Relaxed structures: In4Sb3As

One point defect at a time was put into In4Sb3As: In-on-As antisite; Cu interstitial. The perfect cell has 32 atoms. Its lattice was held, and the atoms relaxed.

A neutral In-on-As antisite in In4Sb3As (P-43m), 32-atom cell, relaxed in PBEsol (Quantum ESPRESSO):
{"group": "I-43m", "cell": {"a": 12.819}, "sites": [["As", "6b", 0, 0, 0.5], ["In", "2a", 0, 0, 0], ["In", "8c", 0.1243, 0.1243, 0.1243], ["In", "24g", 0.1191, 0.1191, 0.6222], ["Sb", "24g", 0.0014, 0.2516, 0.2516]]}

A neutral Cu interstitial in In4Sb3As (P-43m), 32-atom cell, relaxed in PBEsol (Quantum ESPRESSO):
{"group": "R3m", "cell": {"a": 18.129, "c": 11.102}, "sites": [["As", "3a", 0, 0, 0.2515], ["As", "9b", 0.1676, 0.3353, 0.5886], ["Cu", "3a", 0, 0, 0.6066], ["In", "3a", 0, 0, 0.0107], ["In", "9b", 0.0021, 0.5011, 0.0161], ["In", "9b", 0.0877, 0.1754, 0.6682], ["In", "9b", 0.1606, 0.0803, 0.3289], ["In", "18c", 0.0853, 0.4143, 0.6669], ["Sb", "9b", 0.0832, 0.1663, 0.9198], ["Sb", "9b", 0.1681, 0.084, 0.5825], ["Sb", "18c", 0.0007, 0.2506, 0.2525]]}
